Orthorhombic MoRu2IrO8 from first principles

MoRu2IrO8 was derived from HfRu2IrO8 (Pmmm; itself made from RuO2 by substitution) by replacing Hf by Mo.

How was it computed?
Structure relaxed by PBE in the program VASP. Relaxed separately: the machine-learned potential SevenNet-0.

Computing times, on virtual CPUs of a shared server
Method | k-points | One run
PBE (VASP) | 10×5×5 | 4.1 min on 8 CPUs
SCAN (VASP) | 10×5×5 | 13 min on 8 CPUs
SevenNet-0 | n/a | 1 s on 1 CPU
One run is the wall time to compute the 12-atom cell from scratch, at fixed geometry with those k-points, plus any analysis of its bands, orbitals and charges, which differs between methods.

The density of states is a broadened average over interpolated bands, and can be 20% or more from the value at the Fermi level itself. PBE often misses the gap of magnetic compounds like this one. The spins were started parallel, and another order may lie lower.

Where are the atoms?
The crystal is orthorhombic (Pmmm). Its primitive cell in JSON:
{"lattice_angstrom": [[0.0, 0.0, 3.1476], [-6.4411, 0.0, 0.0], [0.0, -6.4785, 0.0]], "species": ["O", "O", "O", "O", "O", "O", "O", "O", "Ru", "Ru", "Mo", "Ir"], "fractional": [[0.5, 0.5, 0.308], [0.5, 0.5, 0.6919], [0.0, 0.3049, 0.0], [0.0, 0.6951, 0.0], [0.5, 0.0, 0.804], [0.5, 0.0, 0.196], [0.0, 0.8022, 0.5], [0.0, 0.1978, 0.5], [0.0, 0.0, 0.0], [0.5, 0.0, 0.5], [0.0, 0.5, 0.5], [0.5, 0.5, 0.0]]}

What does the calculation predict?
Property | PBE | SevenNet-0
Formation energy (eV/atom) | −1.192 | n/a
Spin moment per atom (μB) | 0.08 | n/a
Volume per atom (Å³) | 10.95 | 11.17
Bulk modulus (GPa) | n/a | 254
Density of states within 0.4 eV of E_F (states/eV per atom) | 0.61 | n/a

It has no band gap in PBE.

What is known of its stability?
At 0 K, SevenNet-0 finds no imaginary vibration in a supercell of 24 atoms.